Crystal record: BaPdZn2Si (I4mm)

BaPdZn2Si was modelled from BaAuZn2Si (I4mm) by replacing Au by Pd.

Method
r2SCAN: meta-GGA DFT, gave the structure
HSE06: hybrid DFT, relaxed for itself
PBEsol: plane-wave DFT, relaxed for itself
PET-OMat-S: machine-learned potential, relaxed for itself

Computing times, on virtual CPUs of a shared AMD EPYC server
Method | k-points | One run
r2SCAN | 8×8×8 | 62 s on 1 CPU
PBEsol | 8×8×8 | 45 s on 1 CPU
HSE06 | 7×7×7 | 63 s on 4 CPUs
PET-OMat-S | n/a | under 1 s on 1 CPU
One run is the wall time to compute the 5-atom cell from scratch, at fixed geometry with those k-points, plus any analysis of its bands, orbitals and charges, which differs between methods.

HSE06 tends to make a metal's bands too wide and its moments too large, so a GGA is often nearer to measurement. The density of states is a broadened average over interpolated bands, and can be 20% or more from the value at the Fermi level itself.

Properties
Property | Method and value
Formation energy (eV/atom) | r2SCAN gives −0.443, HSE06 gives −0.465, PBEsol gives −0.425, PET-OMat-S gives −0.409
Volume per atom (Å³) | r2SCAN gives 20.63, HSE06 gives 20.98, PBEsol gives 19.97, PET-OMat-S gives 21.29
Bulk modulus (GPa) | HSE06 gives 66, PBEsol gives 74, PET-OMat-S gives 62
Density of states at E_F (states/eV per atom) | r2SCAN gives 0.43, HSE06 gives 0.39, PBEsol gives 0.46
Shear modulus (GPa) | PBEsol gives 27, PET-OMat-S gives 23
Debye temperature from elasticity (K) | PBEsol gives 245, PET-OMat-S gives 231
Highest phonon at Γ (cm⁻¹) | r2SCAN gives 268, HSE06 gives 267, PBEsol gives 285, PET-OMat-S gives 245

It has no band gap in r2SCAN. It has none in HSE06 either.

Stability
At 0 K, r2SCAN finds no imaginary vibration at the zone centre.

Structure
data_BaPdZn2Si
_symmetry_space_group_name_H-M 'I4mm'
_symmetry_Int_Tables_number 107
_cell_length_a 4.403
_cell_length_b 4.403
_cell_length_c 10.642
_cell_angle_alpha 90
_cell_angle_beta 90
_cell_angle_gamma 90
loop_
_atom_site_label
_atom_site_fract_x
_atom_site_fract_y
_atom_site_fract_z
Si1 0 0 0.3803
Zn1 0 0.5 0.2577
Ba1 0 0 0.004
Pd1 0 0 0.6165